Relaxed structures: Ba3ZrSn2O9

Biaxial strain was applied to Ba3ZrSn2O9 in the (001) plane. Positive strain is tensile. The atoms and the rest of the lattice relaxed, so that the only stress is the imposed one.

Ba3ZrSn2O9 (P4/mmm), -1.2% biaxial strain in the (001) plane, relaxed in PBE (VASP):
{"group": "P4/mmm", "cell": {"a": 4.153, "c": 12.628}, "sites": [["Ba", "1a", 0, 0, 0], ["Ba", "2g", 0, 0, 0.3309], ["O", "1c", 0.5, 0.5, 0], ["O", "2e", 0, 0.5, 0.5], ["O", "2h", 0.5, 0.5, 0.3317], ["O", "4i", 0, 0.5, 0.1665], ["Sn", "2h", 0.5, 0.5, 0.1661], ["Zr", "1d", 0.5, 0.5, 0.5]]}

Ba3ZrSn2O9 (P4/mmm), +1.2% biaxial strain in the (001) plane, relaxed in PBE (VASP):
{"group": "P4/mmm", "cell": {"a": 4.254, "c": 12.452}, "sites": [["Ba", "1a", 0, 0, 0], ["Ba", "2g", 0, 0, 0.3309], ["O", "1c", 0.5, 0.5, 0], ["O", "2e", 0, 0.5, 0.5], ["O", "2h", 0.5, 0.5, 0.3317], ["O", "4i", 0, 0.5, 0.1667], ["Sn", "2h", 0.5, 0.5, 0.1661], ["Zr", "1d", 0.5, 0.5, 0.5]]}

Ba3ZrSn2O9 (P4/mmm), +2.4% biaxial strain in the (001) plane, relaxed in PBE (VASP):
{"group": "P4/mmm", "cell": {"a": 4.305, "c": 12.375}, "sites": [["Ba", "1a", 0, 0, 0], ["Ba", "2g", 0, 0, 0.3309], ["O", "1c", 0.5, 0.5, 0], ["O", "2e", 0, 0.5, 0.5], ["O", "2h", 0.5, 0.5, 0.3317], ["O", "4i", 0, 0.5, 0.1667], ["Sn", "2h", 0.5, 0.5, 0.166], ["Zr", "1d", 0.5, 0.5, 0.5]]}

Ba3ZrSn2O9 (P4/mmm), +2.4% biaxial strain in the (001) plane, other dimensions held, relaxed in PBE (VASP):
{"group": "P4/mmm", "cell": {"a": 4.305, "c": 12.536}, "sites": [["Ba", "1a", 0, 0, 0], ["Ba", "2g", 0, 0, 0.3308], ["O", "1c", 0.5, 0.5, 0], ["O", "2e", 0, 0.5, 0.5], ["O", "2h", 0.5, 0.5, 0.3318], ["O", "4i", 0, 0.5, 0.1669], ["Sn", "2h", 0.5, 0.5, 0.1662], ["Zr", "1d", 0.5, 0.5, 0.5]]}
